Relaxed structures: Mg3TiRh4

One point defect at a time was put into Mg3TiRh4: Mg vacancy (site 1 of 3); Ti-on-Mg antisite (site 2 of 3); Rh vacancy. The perfect cell has 32 atoms. Its lattice was held, and the atoms relaxed.

A neutral Mg vacancy (site 1 of 3) in Mg3TiRh4 (P4/mmm), 32-atom cell, relaxed in r2SCAN:
{"group": "I4/mmm", "cell": {"a": 8.677, "c": 12.403}, "sites": [["Mg", "2b", 0, 0, 0.5], ["Mg", "4c", 0, 0.5, 0], ["Mg", "4d", 0, 0.5, 0.25], ["Mg", "4e", 0, 0, 0.2499], ["Mg", "8h", 0.2479, 0.2479, 0], ["Rh", "16n", 0, 0.2457, 0.1276], ["Rh", "16n", 0, 0.2496, 0.3717], ["Ti", "8f", 0.25, 0.25, 0.25]]}

A neutral Mg vacancy (site 1 of 3) in Mg3TiRh4 (P4/mmm), 32-atom cell, relaxed in PBEsol:
{"group": "I4/mmm", "cell": {"a": 8.642, "c": 12.369}, "sites": [["Mg", "2b", 0, 0, 0.5], ["Mg", "4c", 0, 0.5, 0], ["Mg", "4d", 0, 0.5, 0.25], ["Mg", "4e", 0, 0, 0.2501], ["Mg", "8h", 0.2479, 0.2479, 0], ["Rh", "16n", 0, 0.2452, 0.1277], ["Rh", "16n", 0, 0.2497, 0.3714], ["Ti", "8f", 0.25, 0.25, 0.25]]}

A neutral Ti-on-Mg antisite (site 2 of 3) in Mg3TiRh4 (P4/mmm), 32-atom cell, relaxed in r2SCAN:
{"group": "I4/mmm", "cell": {"a": 8.677, "c": 12.403}, "sites": [["Mg", "2b", 0, 0, 0.5], ["Mg", "4c", 0, 0.5, 0], ["Mg", "4d", 0, 0.5, 0.25], ["Mg", "4e", 0, 0, 0.2518], ["Mg", "8f", 0.25, 0.25, 0.25], ["Rh", "16n", 0, 0.2457, 0.1191], ["Rh", "16n", 0, 0.2505, 0.3781], ["Ti", "2a", 0, 0, 0], ["Ti", "8h", 0.2457, 0.2457, 0.5]]}

A neutral Ti-on-Mg antisite (site 2 of 3) in Mg3TiRh4 (P4/mmm), 32-atom cell, relaxed in PBEsol:
{"group": "I4/mmm", "cell": {"a": 8.642, "c": 12.369}, "sites": [["Mg", "2b", 0, 0, 0.5], ["Mg", "4c", 0, 0.5, 0], ["Mg", "4d", 0, 0.5, 0.25], ["Mg", "4e", 0, 0, 0.2517], ["Mg", "8f", 0.25, 0.25, 0.25], ["Rh", "16n", 0, 0.2455, 0.1187], ["Rh", "16n", 0, 0.2505, 0.3784], ["Ti", "2a", 0, 0, 0], ["Ti", "8h", 0.2457, 0.2457, 0.5]]}

A neutral Rh vacancy in Mg3TiRh4 (P4/mmm), 32-atom cell, relaxed in r2SCAN:
{"group": "Imm2", "cell": {"a": 8.677, "b": 8.677, "c": 12.403}, "sites": [["Mg", "4c", 0.2427, 0, 0.4956], ["Mg", "4c", 0.2475, 0, 0.2513], ["Mg", "4c", 0.2487, 0.5, 0.2486], ["Mg", "4c", 0.2499, 0, 0.0008], ["Mg", "4d", 0, 0.2458, 0.2521], ["Mg", "4d", 0, 0.25, 0.7502], ["Rh", "2a", 0, 0, 0.1188], ["Rh", "2a", 0, 0, 0.6207], ["Rh", "2a", 0, 0, 0.879], ["Rh", "2b", 0, 0.5, 0.1197], ["Rh", "2b", 0, 0.5, 0.3783], ["Rh", "2b", 0, 0.5, 0.6213], ["Rh", "2b", 0, 0.5, 0.8786], ["Rh", "8e", 0.2496, 0.2508, 0.1212], ["Rh", "8e", 0.2497, 0.2468, 0.8791], ["Ti", "4d", 0, 0.2521, 0.0007], ["Ti", "4d", 0, 0.2555, 0.5025]]}

A neutral Rh vacancy in Mg3TiRh4 (P4/mmm), 32-atom cell, relaxed in PBEsol:
{"group": "Imm2", "cell": {"a": 8.642, "b": 8.642, "c": 12.369}, "sites": [["Mg", "4c", 0.2413, 0, 0.4948], ["Mg", "4c", 0.2469, 0, 0.2516], ["Mg", "4c", 0.2486, 0.5, 0.2485], ["Mg", "4c", 0.25, 0, 0.001], ["Mg", "4d", 0, 0.2449, 0.2526], ["Mg", "4d", 0, 0.2499, 0.7502], ["Rh", "2a", 0, 0, 0.118], ["Rh", "2a", 0, 0, 0.621], ["Rh", "2a", 0, 0, 0.8793], ["Rh", "2b", 0, 0.5, 0.1192], ["Rh", "2b", 0, 0.5, 0.3786], ["Rh", "2b", 0, 0.5, 0.6214], ["Rh", "2b", 0, 0.5, 0.8788], ["Rh", "8e", 0.249, 0.2462, 0.8793], ["Rh", "8e", 0.2497, 0.251, 0.1209], ["Ti", "4d", 0, 0.2524, 0.0006], ["Ti", "4d", 0, 0.256, 0.5028]]}
